Relaxed structures: FeCoC2O6

In FeCoC2O6, one Co atom in 4 was replaced by Cr, Ga or In. All runs used one cell of 40 atoms, in which the atoms and the lattice relaxed.

Cr substituting for Co in FeCoC2O6 (R-3), 1 in 4, spin-polarized, relaxed in LDA (VASP):
{"group": "R-3", "cell": {"a": 9.196, "c": 14.329}, "sites": [["C", "6c", 0, 0, 0.2498], ["C", "18f", 0.0008, 0.498, 0.2482], ["Co", "9d", 0, 0.5, 0.5], ["Cr", "3b", 0, 0, 0.5], ["Fe", "3a", 0, 0, 0], ["Fe", "9e", 0, 0.5, 0], ["O", "18f", 0, 0.3582, 0.2493], ["O", "18f", 0.0005, 0.1406, 0.75], ["O", "18f", 0.0276, 0.8385, 0.5788], ["O", "18f", 0.0281, 0.1973, 0.0829]]}

Ga substituting for Co in FeCoC2O6 (R-3), 1 in 4, spin-polarized, relaxed in LDA (VASP):
{"group": "R-3", "cell": {"a": 9.193, "c": 14.374}, "sites": [["C", "6c", 0, 0, 0.2493], ["C", "18f", 0.001, 0.4977, 0.2483], ["Co", "9d", 0, 0.5, 0.5], ["Fe", "3a", 0, 0, 0], ["Fe", "9e", 0, 0.5, 0], ["Ga", "3b", 0, 0, 0.5], ["O", "18f", 0.0005, 0.1406, 0.7505], ["O", "18f", 0.0006, 0.3582, 0.2491], ["O", "18f", 0.0276, 0.8393, 0.5793], ["O", "18f", 0.0286, 0.1979, 0.0827]]}

In substituting for Co in FeCoC2O6 (R-3), 1 in 4, spin-polarized, relaxed in LDA (VASP):
{"group": "R-3", "cell": {"a": 9.279, "c": 14.498}, "sites": [["C", "6c", 0, 0, 0.2485], ["C", "18f", 0.006, 0.5035, 0.7495], ["Co", "9d", 0, 0.5, 0.5], ["Fe", "3a", 0, 0, 0], ["Fe", "9e", 0, 0.5, 0], ["In", "3b", 0, 0, 0.5], ["O", "18f", 0.0002, 0.8608, 0.2488], ["O", "18f", 0.0011, 0.6392, 0.7517], ["O", "18f", 0.0252, 0.191, 0.0828], ["O", "18f", 0.0283, 0.8293, 0.586]]}
